MnMoP2 (Pmm2)

This crystal was derived from WMoP2 (Pmm2; itself made from MoP by substitution) by replacing W by Mn.

We optimised the atoms and lattice with plane-wave PBE in GPAW, keeping the symmetry. For comparison we relaxed it with the machine-learned potential PET-OMat-S.

Computing times, on virtual CPUs of a shared server
Method | k-points | One run
PBE (GPAW) | 12×11×7 | 2 min on 6 CPUs
PET-OMat-S | n/a | under 1 s on 1 CPU
One run is the wall time to compute the 4-atom cell from scratch, at fixed geometry with those k-points, plus any analysis of its bands, orbitals and charges, which differs between methods.

The density of states is a broadened average over interpolated bands, and can be 20% or more from the value at the Fermi level itself. The formation energy's elemental references include antiferromagnetic fcc Mn and orthorhombic P. The Fermi velocity is from interpolated bands, which at times puts it 10 to 20% too low. Bulk MnMoP2 was computed with parallel spins. At its relaxed geometry under PBE, one antiparallel start ends about 135 meV per magnetic atom higher, and no other order was tried.

data_MnMoP2
_symmetry_space_group_name_H-M 'Pmm2'
_symmetry_Int_Tables_number 25
_cell_length_a 3.145
_cell_length_b 3.184
_cell_length_c 5.335
_cell_angle_alpha 90
_cell_angle_beta 90
_cell_angle_gamma 90
loop_
_atom_site_label
_atom_site_fract_x
_atom_site_fract_y
_atom_site_fract_z
P1 0.5 0 0.3172
P2 0.5 0.5 0.8526
Mo1 0 0.5 0.5004
Mn1 0 0 0.9964

Formation energy (eV/atom): PBE gives −0.536, PET-OMat-S gives −0.537
Spin moment per atom (μB): PBE gives 0.28
Volume per atom (Å³): PBE gives 13.36, PET-OMat-S gives 13.19
Bulk modulus (GPa): PET-OMat-S gives 198
Density of states at E_F (states/eV per atom): PBE gives 0.52
Mean Fermi velocity (10⁵ m/s): PBE gives 3.7

It has no band gap in PBE, and the states at the Fermi level are mainly Mn d and Mo d.

At 0 K, PET-OMat-S finds no imaginary vibration in a supercell of 32 atoms.